Orthorhombic Zr2O3Se from first principles

The starting structure is that of ZrO2 (P4_2/nmc), with 1/4 of the O replaced by Se in one ordered arrangement.

How was it computed?
PBE: plane-wave DFT (VASP), gave the structure
HSE06@PBE: hybrid DFT (GPAW), at the PBE geometry
SevenNet-0+D3(BJ): machine-learned potential, relaxed for itself
r2SCAN+rVV10: meta-GGA DFT (VASP), at the PBE geometry

Computing times, on virtual CPUs of a shared server
Method | k-points | One run
PBE (VASP) | 7×4×4 | not given
r2SCAN+rVV10 (VASP) | 7×4×4 | not given
HSE06@PBE (GPAW) | 4×2×2 | 4.3 min on 4 CPUs
SevenNet-0+D3(BJ) | n/a | under 1 s on 1 CPU
One run is the wall time to compute the 12-atom cell from scratch, at fixed geometry with those k-points, plus any analysis of its bands, orbitals and charges, which differs between methods.

Where are the atoms?
The crystal is orthorhombic (Pmm2). Its primitive cell in extended XYZ format, in Å:
12
Lattice="3.9881 0 0 0 7.2628 0 0 0 7.5873" pbc="T T T"
O 0 2.158 2.622
O 0 2.013 7.191
O 0 5.105 2.622
O 0 5.25 7.191
O 1.994 3.631 4.284
O 1.994 3.631 1.496
Se 1.994 0 4.969
Se 1.994 0 1.182
Zr 0 0 6.974
Zr 1.994 2.059 3.125
Zr 0 3.631 0.744
Zr 1.994 5.204 3.125

What does the calculation predict?
Property | Method and value
Band gap (eV) | PBE gives 1.38, HSE06@PBE gives 2.55, r2SCAN+rVV10 gives 1.74
Formation energy (eV/atom) | PBE gives −2.747, SevenNet-0+D3(BJ) gives −2.708
Volume per atom (Å³) | PBE gives 18.31, SevenNet-0+D3(BJ) gives 17.46
Bulk modulus (GPa) | SevenNet-0+D3(BJ) gives 78
Harmonic-mean electron mass (m_e) | PBE gives 0.553

In PBE the gap is indirect; the valence edge is mainly Se p and O p; the conduction edge is mainly Zr d.

What is known of its stability?
At 0 K, SevenNet-0+D3(BJ) finds no imaginary vibration in a supercell of 24 atoms.